Crystal record: LiSr4Ta3O12 (Im-3m)

The starting structure is a calculated one from the Alexandria database (agm004703835).

Method
Structure relaxed by HSE06 in the program VASP. Also run on that structure: SCAN (VASP). Relaxed separately: r2SCAN (VASP) and the machine-learned potential MACE-MPA-0.

Computing times, on virtual CPUs of a shared Intel Xeon server
Method | k-points | One run
HSE06 (VASP) | 3×3×3 | 14 min on 16 CPUs
r2SCAN (VASP) | 4×4×4 | 5.1 min on 1 CPU
SCAN (VASP) | 4×4×4 | 5 min on 2 CPUs
mBEEF (VASP) | 4×4×4 | 3.4 min on 2 CPUs
DD-r2SCANH (VASP) | 2×2×2 | 4.8 min on 8 CPUs
HSE06+BSE (VASP) | 4×4×4 | 30 min on 16 CPUs
MACE-MPA-0 | n/a | under 1 s on 1 CPU
One run is the wall time to compute the 20-atom cell from scratch, at fixed geometry with those k-points, plus any analysis of its bands, orbitals and charges, which differs between methods. One run of DD-r2SCANH (VASP) leaves out the run for its permittivity. Semilocal runs correct the energies, forces and stresses of HSE06 (VASP) for a coarse k-mesh, and a single run's time leaves them out. The time of a method with +BSE in its name includes its semilocal bands and screening, but not the run whose gap it borrows.

A machine-learned potential finds that this structure, once disturbed, distorts and gains at least 18 meV per atom. The HSE06 k-mesh is coarse, which can put its gap about 0.05 eV off.

Structure
data_LiSr4Ta3O12
_symmetry_space_group_name_H-M 'Im-3m'
_symmetry_Int_Tables_number 229
_cell_length_a 8.044
_cell_length_b 8.044
_cell_length_c 8.044
_cell_angle_alpha 90
_cell_angle_beta 90
_cell_angle_gamma 90
loop_
_atom_site_label
_atom_site_fract_x
_atom_site_fract_y
_atom_site_fract_z
Li1 0 0 0
O1 0 0.25 0.5
O2 0 0 0.2634
Sr1 0.25 0.25 0.25
Ta1 0 0 0.5

Li has 6 O at 2.12 Å; Ta has 6 O at 1.90 to 2.01 Å.

Properties
Property | Method and value
Band gap (eV) | HSE06 gives 4.43, r2SCAN gives 3.31, SCAN gives 3.29
Formation energy (eV/atom) | HSE06 gives −3.034, r2SCAN gives −3.221, MACE-MPA-0 gives −3.071
Volume per atom (Å³) | HSE06 gives 13.01, r2SCAN gives 13.05, MACE-MPA-0 gives 13.42
Bulk modulus (GPa) | MACE-MPA-0 gives 127
Harmonic-mean electron mass (m_e) | r2SCAN gives 0.729

In HSE06 the gap is indirect; the conduction edge is mainly Ta d. Excitons were added by the Bethe-Salpeter equation (HSE06+BSE, in VASP), on r2SCAN bands moved rigidly to the gap of HSE06. In tests, such excitons' binding energies lay 10 to 90% above those of published calculations. The ions are held still. In a polar crystal their screening weakens the real binding, at times severalfold if it is well under 1 eV. The equation's k-mesh and limited bands can put its refractive index 5% off, or 10% near the absorption edge. HSE06's gap is often 1 to 3 eV too narrow in a wide-gap crystal, and about 1 eV in a thin film, which puts the excitons too low by as much, and an index up to 15% too high. In HSE06+BSE, the lowest direct exciton's binding energy is 0.91 eV, the lowest bright exciton's energy is 3.87 eV and the mean refractive index at 589 nm is 2.13. The binding energy counts from the smallest direct gap, and that exciton is dark or weak.

Stability
At 0 K, MACE-MPA-0 finds it unstable, with imaginary vibration at the zone centre (down to 134i cm⁻¹).